Relaxed structures: CsRbLi4AsP

In CsRbLi4AsP, every Rb atom was replaced by Na or K. Each began in the structure of CsRbLi4AsP, and the atoms and the lattice relaxed within its symmetry.

CsRbLi4AsP (Pmm2), relaxed in PBEsol (our DFT code):
{"group": "Pmm2", "cell": {"a": 4.392, "b": 6.813, "c": 6.527}, "sites": [["As", "1c", 0.5, 0, 0.4601], ["Cs", "1a", 0, 0, 0.0003], ["Li", "2g", 0, 0.1931, 0.5161], ["Li", "2h", 0.5, 0.3162, 0.6823], ["P", "1b", 0, 0.5, 0.732], ["Rb", "1d", 0.5, 0.5, 0.1902]]}

CsRbLi4AsP (Pmm2), relaxed in PBEsol+D3(BJ) (GPAW):
{"group": "Pmm2", "cell": {"a": 4.339, "b": 6.598, "c": 6.417}, "sites": [["As", "1c", 0.5, 0, 0.4488], ["Cs", "1a", 0, 0, 0.9985], ["Li", "2g", 0, 0.1979, 0.5103], ["Li", "2h", 0.5, 0.3116, 0.6885], ["P", "1b", 0, 0.5, 0.7443], ["Rb", "1d", 0.5, 0.5, 0.1901]]}

CsRbLi4AsP (Pmm2), relaxed in r2SCAN+rVV10 (our DFT code):
{"group": "Pmm2", "cell": {"a": 4.402, "b": 6.857, "c": 6.559}, "sites": [["As", "1c", 0.5, 0, 0.4637], ["Cs", "1a", 0, 0, 0.0012], ["Li", "2g", 0, 0.1921, 0.5175], ["Li", "2h", 0.5, 0.3169, 0.6803], ["P", "1b", 0, 0.5, 0.7292], ["Rb", "1d", 0.5, 0.5, 0.1896]]}

CsRbLi4AsP (Pmm2), relaxed in LDA (SIESTA):
{"group": "Pmm2", "cell": {"a": 4.362, "b": 6.685, "c": 6.411}, "sites": [["As", "1c", 0.5, 0, 0.4525], ["Cs", "1a", 0, 0, 0.9961], ["Li", "2g", 0, 0.1965, 0.5094], ["Li", "2h", 0.5, 0.3125, 0.6886], ["P", "1b", 0, 0.5, 0.7402], ["Rb", "1d", 0.5, 0.5, 0.1945]]}

CsNaLi4AsP (Pmm2), unstable to distortion according to a learned potential, relaxed in PBEsol (our DFT code):
{"group": "Pmm2", "cell": {"a": 4.355, "b": 6.477, "c": 6.395}, "sites": [["As", "1c", 0.5, 0, 0.4454], ["Cs", "1a", 0, 0, 0.002], ["Li", "2g", 0, 0.2081, 0.5042], ["Li", "2h", 0.5, 0.3094, 0.6961], ["Na", "1d", 0.5, 0.5, 0.1565], ["P", "1b", 0, 0.5, 0.7748]]}

CsNaLi4AsP (Pmm2), unstable to distortion according to a learned potential, relaxed in r2SCAN (our DFT code):
{"group": "Pmm2", "cell": {"a": 4.371, "b": 6.61, "c": 6.48}, "sites": [["As", "1c", 0.5, 0, 0.4559], ["Cs", "1a", 0, 0, 0.0059], ["Li", "2g", 0, 0.2044, 0.5108], ["Li", "2h", 0.5, 0.3124, 0.6914], ["Na", "1d", 0.5, 0.5, 0.1385], ["P", "1b", 0, 0.5, 0.7745]]}

CsNaLi4AsP (Pmm2), unstable to distortion according to a learned potential, relaxed in r2SCAN+rVV10 (our DFT code):
{"group": "Pmm2", "cell": {"a": 4.361, "b": 6.559, "c": 6.43}, "sites": [["As", "1c", 0.5, 0, 0.4523], ["Cs", "1a", 0, 0, 0.0037], ["Li", "2g", 0, 0.206, 0.5077], ["Li", "2h", 0.5, 0.3113, 0.6934], ["Na", "1d", 0.5, 0.5, 0.1458], ["P", "1b", 0, 0.5, 0.7752]]}

CsKLi4AsP (Pmm2), relaxed in PBEsol (our DFT code):
{"group": "Pmm2", "cell": {"a": 4.385, "b": 6.708, "c": 6.472}, "sites": [["As", "1c", 0.5, 0, 0.4532], ["Cs", "1a", 0, 0, 0.999], ["K", "1d", 0.5, 0.5, 0.1889], ["Li", "2g", 0, 0.1965, 0.5118], ["Li", "2h", 0.5, 0.3141, 0.6861], ["P", "1b", 0, 0.5, 0.7424]]}

CsKLi4AsP (Pmm2), relaxed in r2SCAN (our DFT code):
{"group": "Pmm2", "cell": {"a": 4.41, "b": 6.821, "c": 6.529}, "sites": [["As", "1c", 0.5, 0, 0.4602], ["Cs", "1a", 0, 0, 0.0002], ["K", "1d", 0.5, 0.5, 0.1888], ["Li", "2g", 0, 0.194, 0.5149], ["Li", "2h", 0.5, 0.3163, 0.6822], ["P", "1b", 0, 0.5, 0.7359]]}

CsKLi4AsP (Pmm2), relaxed in PBEsol+D3(BJ) (GPAW):
{"group": "Pmm2", "cell": {"a": 4.331, "b": 6.502, "c": 6.346}, "sites": [["As", "1c", 0.5, 0, 0.4425], ["Cs", "1a", 0, 0, 0.9969], ["K", "1d", 0.5, 0.5, 0.1892], ["Li", "2g", 0, 0.2016, 0.5058], ["Li", "2h", 0.5, 0.3095, 0.6925], ["P", "1b", 0, 0.5, 0.7541]]}

CsKLi4AsP (Pmm2), relaxed in r2SCAN+rVV10 (our DFT code):
{"group": "Pmm2", "cell": {"a": 4.395, "b": 6.765, "c": 6.49}, "sites": [["As", "1c", 0.5, 0, 0.4573], ["Cs", "1a", 0, 0, 0.9994], ["K", "1d", 0.5, 0.5, 0.1888], ["Li", "2g", 0, 0.1953, 0.513], ["Li", "2h", 0.5, 0.3152, 0.6842], ["P", "1b", 0, 0.5, 0.7393]]}

CsKLi4AsP (Pmm2), relaxed in LDA (SIESTA):
{"group": "Pmm2", "cell": {"a": 4.354, "b": 6.592, "c": 6.346}, "sites": [["As", "1c", 0.5, 0, 0.4462], ["Cs", "1a", 0, 0, 0.9951], ["K", "1d", 0.5, 0.5, 0.1938], ["Li", "2g", 0, 0.1999, 0.5052], ["Li", "2h", 0.5, 0.3105, 0.6921], ["P", "1b", 0, 0.5, 0.7496]]}

CsKLi4AsP (Pmm2), held on the lattice of CsRbLi4AsP, relaxed in HSE06 (our DFT code):
{"group": "Pmm2", "cell": {"a": 4.407, "b": 6.927, "c": 6.577}, "sites": [["As", "1c", 0.5, 0, 0.4647], ["Cs", "1a", 0, 0, 0.0006], ["K", "1d", 0.5, 0.5, 0.1903], ["Li", "2g", 0, 0.1918, 0.5179], ["Li", "2h", 0.5, 0.3189, 0.6794], ["P", "1b", 0, 0.5, 0.7292]]}

CsKLi4AsP (Pmm2), held on the lattice of CsRbLi4AsP, relaxed in PBEsol (our DFT code):
{"group": "Pmm2", "cell": {"a": 4.392, "b": 6.814, "c": 6.527}, "sites": [["As", "1c", 0.5, 0, 0.4576], ["Cs", "1a", 0, 0, 0.9998], ["K", "1d", 0.5, 0.5, 0.1886], ["Li", "2g", 0, 0.1947, 0.5137], ["Li", "2h", 0.5, 0.3159, 0.684], ["P", "1b", 0, 0.5, 0.7378]]}

CsKLi4AsP (Pmm2), held on the lattice of CsRbLi4AsP, relaxed in r2SCAN (our DFT code):
{"group": "Pmm2", "cell": {"a": 4.418, "b": 6.922, "c": 6.598}, "sites": [["As", "1c", 0.5, 0, 0.4642], ["Cs", "1a", 0, 0, 0.0012], ["K", "1d", 0.5, 0.5, 0.1884], ["Li", "2g", 0, 0.1923, 0.517], ["Li", "2h", 0.5, 0.318, 0.68], ["P", "1b", 0, 0.5, 0.7314]]}

CsKLi4AsP (Pmm2), held on the lattice of CsRbLi4AsP, relaxed in r2SCAN+rVV10 (our DFT code):
{"group": "Pmm2", "cell": {"a": 4.402, "b": 6.857, "c": 6.559}, "sites": [["As", "1c", 0.5, 0, 0.4609], ["Cs", "1a", 0, 0, 0.0003], ["K", "1d", 0.5, 0.5, 0.188], ["Li", "2g", 0, 0.1937, 0.515], ["Li", "2h", 0.5, 0.3167, 0.6822], ["P", "1b", 0, 0.5, 0.7357]]}
